Relaxed structures from a DFT study of interstitial Au in Si2ON2 (Cmc21)

They can include metastable forms and reference structures, such as a clean host or a free molecule. Learned potentials proposed many of the starting structures, and made any amorphous part.

A periodic cell (AuN32O16Si32, charge -5), relaxed in DD-RSH-CAM:
81
Lattice="8.8846 -5.5009 0 -8.8846 -5.5009 0 0 -5.5009 -9.712" pbc="T T T"
Si -2.878 -7.435 -9.689
Si 2.853 -7.433 -9.692
O -0.012 -9.875 -9.645
O -4.427 -12.709 -9.538
O 4.402 -12.71 -9.545
N -2.47 -14.49 -8.986
N 2.446 -14.491 -8.992
N -6.925 -11.707 -8.955
N -1.918 -11.73 -8.974
N 1.9 -11.729 -8.985
N 6.896 -11.708 -8.95
N -2.492 -8.975 -8.96
N 2.467 -8.974 -8.964
Au -0.013 -14.159 -7.544
Si -1.196 -11.854 -7.289
Si 1.186 -11.858 -7.313
Si -2.86 -9.131 -7.282
Si 2.832 -9.132 -7.284
Si -6.074 -9.049 -7.316
Si 6.047 -9.048 -7.311
Si -1.603 -6.341 -7.322
Si 1.574 -6.341 -7.325
O -4.468 -9.29 -7.103
O 4.44 -9.292 -7.105
O -0.014 -6.558 -7.036
N -1.928 -10.351 -6.562
N 1.897 -10.354 -6.566
N -2.433 -13.041 -6.521
N 2.41 -13.04 -6.528
N -6.819 -10.394 -6.494
N 6.793 -10.393 -6.49
N -2.446 -7.625 -6.527
N 2.418 -7.626 -6.531
O -0.031 -11.511 -5.48
Si -1.352 -10.361 -4.923
Si 1.316 -10.361 -4.928
Si -2.859 -7.554 -4.864
Si 2.83 -7.557 -4.867
Si -6.046 -7.446 -4.882
Si 6.017 -7.447 -4.877
Si -1.613 -4.747 -4.86
Si 1.586 -4.748 -4.864
O -4.446 -7.268 -4.687
O 4.416 -7.274 -4.688
O -0.013 -4.556 -4.658
O -0.015 -9.55 -4.372
N -6.46 -8.961 -4.093
N -2.474 -9.038 -4.135
N 2.443 -9.042 -4.141
N 6.435 -8.961 -4.087
N -2.03 -6.235 -4.092
N 2.002 -6.237 -4.096
N -2.109 -11.69 -4.024
N 2.067 -11.694 -4.033
Si -2.827 -9.153 -2.469
Si 2.799 -9.155 -2.475
Si -1.607 -6.368 -2.437
Si 1.58 -6.368 -2.44
Si -7.307 -6.346 -2.415
Si 7.275 -6.345 -2.411
Si -2.899 -3.599 -2.432
Si 2.872 -3.597 -2.437
O -0.016 -12.154 -2.285
O -4.437 -9.364 -2.265
O 4.409 -9.366 -2.267
O -0.013 -6.516 -2.285
N -2.476 -7.629 -1.693
N 2.45 -7.63 -1.699
N -2.039 -4.876 -1.671
N 2.011 -4.875 -1.679
N -1.984 -10.386 -1.643
N 1.955 -10.387 -1.649
N -6.437 -7.629 -1.649
N 6.411 -7.631 -1.646
O -0.013 -8.954 -0.666
Si -1.191 -10.038 -0.058
Si 1.165 -10.04 -0.062
Si -2.829 -7.485 -0.002
Si 2.807 -7.489 -0.011
Si -1.593 -4.732 -0.006
Si 1.568 -4.729 -0.014

A periodic cell (AuN32O16Si32, charge +3, net moment 2 μB), relaxed in DD-RSH-CAM:
81
Lattice="8.8846 -5.5009 0 -8.8846 -5.5009 0 0 -5.5009 -9.712" pbc="T T T"
Si -2.908 -12.911 -9.705
Si -1.579 -10.205 -9.69
Si -7.345 -10.135 -9.697
O -0.04 -15.335 -9.462
O 4.489 -12.651 -9.514
O -4.453 -12.568 -9.492
O 0.003 -9.926 -9.453
Au 4.236 -10.37 -9.261
N 6.208 -9.017 -8.966
N 2.449 -14.385 -8.922
N -1.948 -11.719 -8.945
N 6.9 -11.677 -8.933
N -6.954 -11.64 -8.93
N 2.176 -11.561 -8.933
N -2.449 -8.95 -8.934
N 2.571 -8.911 -8.935
Si -1.514 -11.816 -7.283
Si -2.853 -9.093 -7.275
Si -5.999 -9.03 -7.259
Si -1.574 -6.313 -7.267
Si 1.556 -6.252 -7.257
O 0.076 -12.063 -7.183
Si 1.647 -11.764 -7.243
Si 2.849 -8.983 -7.173
Si 6.009 -9.038 -7.215
O -4.428 -9.321 -7.071
O -0.01 -6.548 -7.047
O 4.431 -9.224 -6.922
N -2.375 -13.078 -6.501
N 2.532 -13.016 -6.504
N -6.912 -10.265 -6.507
N -1.948 -10.335 -6.516
N 1.978 -10.268 -6.489
N 6.898 -10.315 -6.51
N -2.456 -7.581 -6.512
N 2.437 -7.5 -6.488
Si -1.554 -10.187 -4.851
Si -2.921 -7.501 -4.889
Si -1.533 -4.584 -4.885
Si 1.572 -10.127 -4.817
Si -6.012 -7.365 -4.828
Si 2.888 -7.38 -4.831
Si 6.033 -7.407 -4.849
Si 1.615 -4.639 -4.843
O 4.467 -7.138 -4.673
O 0 -9.871 -4.623
O -4.424 -7.09 -4.588
O 0.019 -4.455 -4.618
N -1.955 -11.674 -4.08
N 1.983 -11.621 -4.068
N -6.415 -8.864 -4.083
N -2.467 -8.927 -4.084
N 2.471 -8.872 -4.074
N 6.421 -8.928 -4.08
N -1.997 -6.159 -4.071
N 2.035 -6.113 -4.069
Si -2.874 -9.076 -2.423
Si 2.872 -9.049 -2.421
Si -7.314 -6.271 -2.412
Si 1.6 -6.288 -2.438
Si 7.328 -6.318 -2.425
Si -2.866 -3.564 -2.413
Si 2.853 -3.512 -2.43
O 0.015 -6.591 -2.284
Si -1.55 -6.331 -2.328
O 0.008 -12.054 -2.185
O -4.456 -9.314 -2.19
O 4.448 -9.314 -2.198
N -2.004 -10.335 -1.65
N 6.46 -7.588 -1.656
N 2.472 -7.541 -1.653
N 1.956 -4.778 -1.663
N 1.966 -10.282 -1.636
N -2.461 -7.587 -1.639
N -6.429 -7.536 -1.641
N -1.978 -4.836 -1.644
Si 2.891 -7.462 -0.019
Si 7.308 -4.692 -0.005
Si 1.546 -4.626 -0.024
Si -2.794 -1.974 -0.004
Si 2.869 -1.821 -0.006

A periodic cell (AuN32O16Si32, charge +3), relaxed in HSE06:
81
Lattice="8.8846 -5.5009 0 -8.8846 -5.5009 0 0 -5.5009 -9.712" pbc="T T T"
Si -2.911 -12.906 -9.709
Si -1.579 -10.205 -9.695
Si -7.352 -10.121 -9.7
O 4.498 -12.594 -9.479
O -4.451 -12.51 -9.451
O -0.04 -15.259 -9.432
O -0.005 -9.86 -9.409
Au 4.224 -10.371 -9.285
N -1.916 -11.733 -8.959
N 6.957 -11.692 -8.951
N 6.186 -9.026 -8.977
N 2.483 -14.39 -8.934
N -6.989 -11.641 -8.943
N 2.135 -11.566 -8.947
N -2.488 -8.964 -8.946
N 2.583 -8.902 -8.943
Si -1.51 -11.831 -7.287
Si -2.857 -9.105 -7.273
Si -5.994 -9.036 -7.259
Si -1.562 -6.329 -7.273
Si 1.554 -6.256 -7.258
O 0.078 -12.136 -7.151
Si 1.642 -11.77 -7.246
Si 6.009 -9.056 -7.216
Si 2.855 -8.986 -7.176
O -4.43 -9.392 -7.032
O -0.003 -6.619 -6.997
O 4.432 -9.284 -6.88
N -2.406 -13.076 -6.514
N 2.571 -13.003 -6.518
N -1.913 -10.332 -6.529
N 1.94 -10.255 -6.505
N 6.931 -10.32 -6.524
N -6.952 -10.249 -6.521
N -2.488 -7.575 -6.526
N 2.479 -7.484 -6.501
Si -1.546 -10.177 -4.856
Si -2.917 -7.476 -4.884
Si 6.035 -7.401 -4.853
Si -1.54 -4.602 -4.879
Si 1.567 -10.112 -4.822
Si -6.006 -7.353 -4.832
Si 2.898 -7.365 -4.834
Si 1.604 -4.625 -4.847
O -0.001 -9.797 -4.585
O 4.475 -7.068 -4.633
O -4.422 -7.033 -4.557
O 0.012 -4.389 -4.576
N -1.91 -11.683 -4.098
N 1.954 -11.622 -4.083
N -6.391 -8.864 -4.097
N -2.499 -8.934 -4.101
N 2.505 -8.874 -4.089
N 6.389 -8.939 -4.091
N -1.982 -6.165 -4.081
N 2.001 -6.114 -4.083
Si -2.879 -9.092 -2.431
Si 2.875 -9.053 -2.425
Si -7.315 -6.277 -2.416
Si -1.559 -6.343 -2.35
Si 1.589 -6.292 -2.442
Si 7.338 -6.332 -2.432
Si -2.87 -3.579 -2.413
Si 2.853 -3.519 -2.435
O 0.01 -6.663 -2.255
O -4.461 -9.386 -2.172
O 4.445 -9.378 -2.163
O 0.014 -12.125 -2.15
N -1.969 -10.333 -1.665
N 1.932 -10.27 -1.651
N -2.499 -7.587 -1.657
N 6.433 -7.585 -1.67
N -6.386 -7.524 -1.656
N 2.505 -7.528 -1.667
N -1.946 -4.832 -1.658
N 1.912 -4.764 -1.677
Si 2.891 -7.451 -0.022
Si 7.318 -4.686 -0.009
Si 1.532 -4.608 -0.026
Si -2.781 -1.97 -0.006
Si 2.871 -1.806 -0.006

A periodic cell (AuN32O16Si32, charge -4, net moment 1 μB), relaxed in HSE06:
81
Lattice="8.8846 -5.5009 0 -8.8846 -5.5009 0 0 -5.5009 -9.712" pbc="T T T"
Si -2.902 -12.917 -9.683
Si -1.583 -10.236 -9.669
Si -2.835 -7.432 -9.689
Si 7.439 -10.096 -9.571
O -0.005 -9.811 -9.581
O 4.456 -12.6 -9.532
O -4.504 -12.531 -9.538
N 2.575 -14.486 -9.035
N -7.02 -11.701 -8.993
N 1.914 -11.723 -9.04
N -2.511 -8.958 -8.954
N 2.477 -8.961 -8.992
N 6.174 -8.966 -8.985
N -1.919 -11.73 -8.935
N 6.973 -11.7 -8.935
Au -0.095 -14.206 -7.804
Si 1.152 -11.925 -7.402
Si -2.868 -9.096 -7.269
Si 2.791 -9.141 -7.296
Si -6.06 -9.038 -7.316
Si 5.967 -9.027 -7.269
Si -1.601 -6.289 -7.264
Si 1.527 -6.319 -7.308
Si -1.179 -11.853 -7.158
O -4.474 -9.317 -7.06
O 4.372 -9.359 -7.02
O -0.028 -6.619 -6.95
N 2.424 -13.034 -6.579
N 1.842 -10.36 -6.585
N -1.951 -10.303 -6.57
N 2.423 -7.598 -6.574
N -2.508 -13.04 -6.519
N -6.844 -10.376 -6.525
N -2.485 -7.577 -6.529
N 6.724 -10.376 -6.447
O -0.379 -11.769 -5.606
Si -1.36 -10.411 -4.948
Si 1.518 -10.228 -4.914
Si 2.851 -7.482 -4.914
Si -6.029 -7.436 -4.935
Si 6.022 -7.41 -4.856
Si 1.563 -4.716 -4.89
Si -2.838 -7.53 -4.845
Si -1.633 -4.713 -4.845
O -4.439 -7.219 -4.651
O 4.411 -7.183 -4.663
O -0.025 -4.467 -4.672
O 0.054 -9.699 -4.418
N 2.533 -8.993 -4.163
N 2.019 -11.69 -4.122
N -2.407 -8.999 -4.103
N -6.453 -8.942 -4.139
N 6.455 -8.914 -4.067
N -1.998 -6.211 -4.07
N 1.947 -6.227 -4.131
N -2.184 -11.627 -3.958
Si -2.85 -9.134 -2.451
Si 2.939 -9.117 -2.504
Si 1.57 -6.378 -2.462
Si -7.294 -6.335 -2.484
Si 2.843 -3.598 -2.479
Si -1.599 -6.375 -2.41
Si 7.259 -6.264 -2.371
Si -2.784 -3.57 -2.406
O -0.006 -12.059 -2.303
O -4.471 -9.366 -2.275
O 4.516 -9.332 -2.23
O -0.005 -6.671 -2.219
N 2.195 -10.428 -1.714
N -6.475 -7.632 -1.689
N -2.513 -7.604 -1.658
N 2.502 -7.622 -1.726
N -1.952 -4.863 -1.653
N 1.955 -4.865 -1.722
N 6.492 -7.609 -1.615
N -2.088 -10.356 -1.544
O 0.076 -9.891 -0.55
Si -7.284 -4.684 -0.109
Si 2.877 -7.439 -0.041
Si 1.556 -4.715 -0.042
Si 2.825 -1.941 -0.027

A periodic cell (AuN32O16Si32, atomic moments summing to 0.7 μB), relaxed in r2SCAN:
81
Lattice="8.8846 -5.5009 0 -8.8846 -5.5009 0 0 -5.5009 -9.712" pbc="T T T"
Si -1.573 -10.177 -9.707
Si 1.567 -10.177 -9.708
O -4.461 -12.585 -9.469
O 4.457 -12.584 -9.47
O -0.002 -9.851 -9.45
N -2.539 -14.457 -8.985
N 2.534 -14.458 -8.986
N -6.97 -11.683 -8.955
N -1.949 -11.69 -8.956
N 1.944 -11.69 -8.955
N 6.965 -11.683 -8.956
N -2.499 -8.933 -8.955
N 2.494 -8.933 -8.956
Au -0.002 -14.419 -7.345
Si -1.596 -11.802 -7.278
Si 1.591 -11.803 -7.278
Si -6.031 -9.073 -7.294
Si -2.892 -9.07 -7.285
Si 2.887 -9.07 -7.286
Si 6.026 -9.073 -7.293
Si -1.575 -6.338 -7.277
Si 1.57 -6.338 -7.277
O -4.461 -9.382 -7.051
O 4.455 -9.382 -7.051
O -0.003 -6.661 -6.999
O -0.003 -11.909 -6.946
N -2.52 -13.053 -6.531
N 2.515 -13.054 -6.53
N -6.867 -10.362 -6.485
N 6.862 -10.362 -6.485
N -2.002 -10.311 -6.52
N 1.997 -10.311 -6.521
N -2.509 -7.569 -6.529
N 2.503 -7.569 -6.527
Si -1.579 -10.167 -4.863
Si 1.575 -10.168 -4.864
Si -6.024 -7.425 -4.851
Si -2.884 -7.432 -4.854
Si 2.879 -7.432 -4.853
Si 6.019 -7.425 -4.852
Si -1.586 -4.699 -4.826
Si 1.581 -4.699 -4.826
O -0.002 -9.83 -4.639
O -4.453 -7.11 -4.596
O 4.449 -7.11 -4.596
O -0.002 -4.436 -4.559
N -1.935 -11.686 -4.116
N 1.93 -11.686 -4.115
N -6.416 -8.93 -4.094
N -2.51 -8.938 -4.1
N 2.505 -8.938 -4.1
N 6.411 -8.93 -4.093
N -1.968 -6.2 -4.082
N 1.963 -6.2 -4.08
Si -2.905 -9.084 -2.436
Si 2.9 -9.084 -2.437
Si -1.575 -6.351 -2.417
Si 1.57 -6.352 -2.417
Si -7.309 -6.326 -2.442
Si 7.304 -6.326 -2.442
Si -2.842 -3.581 -2.422
Si 2.837 -3.582 -2.422
O -0.002 -12.106 -2.19
O -4.476 -9.391 -2.192
O 4.471 -9.391 -2.192
O -0.003 -6.686 -2.18
N -2.029 -10.35 -1.69
N 2.025 -10.35 -1.69
N -6.42 -7.58 -1.669
N -2.512 -7.583 -1.669
N 2.506 -7.583 -1.667
N 6.416 -7.58 -1.669
N -1.932 -4.833 -1.668
N 1.927 -4.833 -1.669
O -0.002 -9.852 -0.063
Si -2.89 -7.426 -0.001
Si 2.885 -7.426 0
Si -7.295 -4.681 -0.042
Si 7.29 -4.68 -0.042
Si -2.855 -1.921 -0.003
Si 2.85 -1.921 -0.002

A periodic cell (AuN32O16Si32, charge -2, atomic moments summing to 0.5 μB), relaxed in r2SCAN:
81
Lattice="8.8846 -5.5009 0 -8.8846 -5.5009 0 0 -5.5009 -9.712" pbc="T T T"
O 0.014 -15.333 -9.499
O -4.448 -12.612 -9.502
O 4.475 -12.611 -9.502
O 0.014 -9.879 -9.515
N -2.473 -14.4 -8.968
N 2.501 -14.401 -8.969
N -6.918 -11.655 -8.969
N 6.945 -11.654 -8.97
N -2.011 -11.638 -8.978
N 2.038 -11.639 -8.977
N -2.449 -8.897 -8.957
N 2.477 -8.898 -8.958
O 0.013 -11.916 -7.287
Si -1.614 -11.764 -7.328
Si 1.64 -11.765 -7.327
Si -6.025 -9.085 -7.281
Si 6.052 -9.086 -7.281
Si -2.859 -9.031 -7.293
Si 2.886 -9.031 -7.293
Si -1.56 -6.282 -7.279
Si 1.587 -6.283 -7.278
O -4.43 -9.357 -7.088
O 4.457 -9.358 -7.088
O 0.013 -6.678 -7.133
N -2.515 -13.022 -6.569
N 2.542 -13.023 -6.568
N -6.894 -10.326 -6.513
N -1.965 -10.285 -6.528
N 1.993 -10.286 -6.528
N 6.922 -10.326 -6.512
N -2.479 -7.543 -6.536
N 2.506 -7.543 -6.535
Au 0.014 -13.781 -5.684
Si -1.577 -10.157 -4.86
Si 1.605 -10.158 -4.861
Si -6.016 -7.453 -4.859
Si 6.043 -7.453 -4.859
Si -2.843 -7.37 -4.858
Si 2.871 -7.37 -4.858
Si -1.229 -4.611 -4.782
Si 1.256 -4.611 -4.782
O 0.014 -9.873 -4.645
O -4.435 -7.113 -4.632
O 4.463 -7.111 -4.632
N -1.976 -11.654 -4.102
N 2.004 -11.655 -4.101
N -6.371 -8.959 -4.115
N 6.397 -8.958 -4.114
N -2.476 -8.905 -4.112
N 2.505 -8.907 -4.113
N -1.899 -6.173 -4.118
N 1.925 -6.175 -4.118
O 0.014 -4.597 -3.524
Si -1.502 -6.286 -2.461
Si 1.53 -6.287 -2.461
Si -2.852 -3.577 -2.462
Si 2.879 -3.577 -2.462
Si -2.851 -9.04 -2.442
Si 2.879 -9.04 -2.442
Si -7.288 -6.31 -2.443
Si 7.316 -6.309 -2.444
O 0.014 -12.095 -2.212
O -4.422 -9.356 -2.182
O 4.449 -9.357 -2.181
O 0.014 -6.75 -2.037
N -1.941 -10.299 -1.683
N 1.97 -10.3 -1.684
N -6.396 -7.566 -1.683
N 6.424 -7.565 -1.684
N -2.479 -7.537 -1.698
N 2.507 -7.537 -1.697
N -1.992 -4.824 -1.661
N 2.02 -4.825 -1.661
Si -2.87 -7.407 -0.038
Si 2.898 -7.407 -0.038
Si -1.574 -4.656 -0.026
Si 1.601 -4.657 -0.027
Si -7.292 -4.649 -0.011
Si 7.32 -4.648 -0.01
Si -2.831 -1.903 -0.018
Si 2.858 -1.903 -0.017
